Relaxed structures: Co2FeSi

In Co2FeSi, one Fe atom in 8 was replaced by Li or Pb. All runs used one cell of 32 atoms, in which the atoms and the lattice relaxed.

Li substituting for Fe in Co2FeSi (Fm-3m), 1 in 8, spin-polarized, relaxed in r2SCAN (VASP):
{"group": "Fm-3m", "cell": {"a": 11.148}, "sites": [["Co", "32f", 0.1245, 0.1245, 0.3755], ["Co", "32f", 0.1269, 0.1269, 0.1269], ["Fe", "4b", 0, 0, 0.5], ["Fe", "24d", 0, 0.25, 0.25], ["Li", "4a", 0, 0, 0], ["Si", "8c", 0.25, 0.25, 0.25], ["Si", "24e", 0, 0, 0.2454]]}

Li substituting for Fe in Co2FeSi (Fm-3m), 1 in 8, spin-polarized, relaxed in PBEsol (GPAW):
{"group": "Fm-3m", "cell": {"a": 11.114}, "sites": [["Co", "32f", 0.1245, 0.1245, 0.3755], ["Co", "32f", 0.1264, 0.1264, 0.1264], ["Fe", "4b", 0, 0, 0.5], ["Fe", "24d", 0, 0.25, 0.25], ["Li", "4a", 0, 0, 0], ["Si", "8c", 0.25, 0.25, 0.25], ["Si", "24e", 0, 0, 0.2466]]}

Pb substituting for Fe in Co2FeSi (Fm-3m), 1 in 8, spin-polarized, relaxed in r2SCAN (VASP):
{"group": "Fm-3m", "cell": {"a": 11.327}, "sites": [["Co", "32f", 0.1249, 0.1249, 0.3751], ["Co", "32f", 0.13, 0.13, 0.13], ["Fe", "4b", 0, 0, 0.5], ["Fe", "24d", 0, 0.25, 0.25], ["Pb", "4a", 0, 0, 0], ["Si", "8c", 0.25, 0.25, 0.25], ["Si", "24e", 0, 0, 0.2576]]}

Pb substituting for Fe in Co2FeSi (Fm-3m), 1 in 8, spin-polarized, relaxed in PBEsol (GPAW):
{"group": "Fm-3m", "cell": {"a": 11.26}, "sites": [["Co", "32f", 0.1251, 0.1251, 0.3749], ["Co", "32f", 0.1303, 0.1303, 0.1303], ["Fe", "4b", 0, 0, 0.5], ["Fe", "24d", 0, 0.25, 0.25], ["Pb", "4a", 0, 0, 0], ["Si", "8c", 0.25, 0.25, 0.25], ["Si", "24e", 0, 0, 0.2577]]}
